Computed properties of BeCd4Zn3O8 (Pm)

This crystal was built from BeCd4Zn3Te8 (Pm; itself made from ZnTe by substitution) by replacing Te by O.

Our DFT code relaxed the cell in LDA, with our DFT code's soft PAW datasets, plane waves to 420 eV, Gaussian smearing of 0.02 eV. That geometry also served for the hybrid HSE06@PBE (GPAW). A copy was also relaxed with the machine-learned potential MACE-MPA-0+D3(BJ).

Computing times, on virtual CPUs of a shared Intel Xeon (Granite Rapids) server
Method | k-points | One run
LDA (our DFT code) | 5×9×3 | 3.5 min on 1 CPU
r2SCAN+D4 (our DFT code) | 5×9×3 | 2.3 min on 1 CPU
HSE06@PBE (GPAW) | 3×5×2 | not given
MACE-MPA-0+D3(BJ) | n/a | under 1 s on 1 CPU
One run is the wall time to compute the 16-atom cell from scratch, at fixed geometry with those k-points, plus any analysis of its bands, orbitals and charges, which differs between methods.

A machine-learned potential finds that this structure, once disturbed, distorts and gains at least 16 meV per atom.

The crystal is monoclinic (Pm). Its primitive cell in extended XYZ format, in Å:
16
Lattice="0 -0.0787 5.7696 3.2263 0 0 0 10.7043 -0.089" pbc="T T T"
Be 1.613 0.123 0.946
Zn 1.613 5.214 0.908
Zn 0 2.509 1.881
Zn 0 5.247 3.659
Cd 1.613 2.684 4.938
Cd 1.613 7.916 4.826
Cd 0 10.631 3.782
Cd 0 8.215 1.803
O 1.613 1.738 1.055
O 1.613 4.813 4.708
O 1.613 7.106 0.969
O 1.613 10.093 5.145
O 0 2.045 3.718
O 0 4.489 1.806
O 0 7.185 3.662
O 0 10.349 1.595

Be has 4 O at 1.62 to 1.84 Å; Zn has 4 O at 1.89 to 2.00 Å; Cd has 4 O at 2.11 to 2.21 Å.

At 0 K, MACE-MPA-0+D3(BJ) finds it unstable, with imaginary vibration at the zone centre (down to 207i cm⁻¹).

Band gap (eV): LDA gives 0.17, HSE06@PBE gives 1.69
Formation energy (eV/atom): LDA gives −1.510, MACE-MPA-0+D3(BJ) gives −1.436
Volume per atom (Å³): LDA gives 12.45, MACE-MPA-0+D3(BJ) gives 13.30

The LDA gap is so narrow that the bands may be crossed or inverted.